Relaxed structures: SrTeF6

In SrTeF6, every Te atom was replaced by S or Se. Each began in the structure of SrTeF6, and the atoms and the lattice relaxed within its symmetry.

SrSF6 (C2/m), unstable to distortion according to a learned potential, relaxed in HSE06:
{"group": "C2/m", "cell": {"a": 9.847, "b": 6.014, "c": 5.759, "beta": 124.52}, "sites": [["F", "4i", 0.2121, 0.5, 0.5935], ["F", "8j", 0.0568, 0.2841, 0.7662], ["S", "2d", 0, 0.5, 0.5], ["Sr", "2a", 0, 0, 0]]}

SrSeF6 (C2/m), relaxed in r2SCAN:
{"group": "C2/m", "cell": {"a": 10.008, "b": 6.158, "c": 5.865, "beta": 124.3}, "sites": [["F", "4i", 0.2209, 0.5, 0.6002], ["F", "8j", 0.0577, 0.2776, 0.775], ["Se", "2d", 0, 0.5, 0.5], ["Sr", "2a", 0, 0, 0]]}

SrSeF6 (C2/m), relaxed in HSE06:
{"group": "C2/m", "cell": {"a": 10.568, "b": 6.153, "c": 6.103, "beta": 125.25}, "sites": [["F", "4i", 0.2209, 0.5, 0.6729], ["F", "8j", 0.024, 0.2784, 0.7449], ["Se", "2d", 0, 0.5, 0.5], ["Sr", "2a", 0, 0, 0]]}
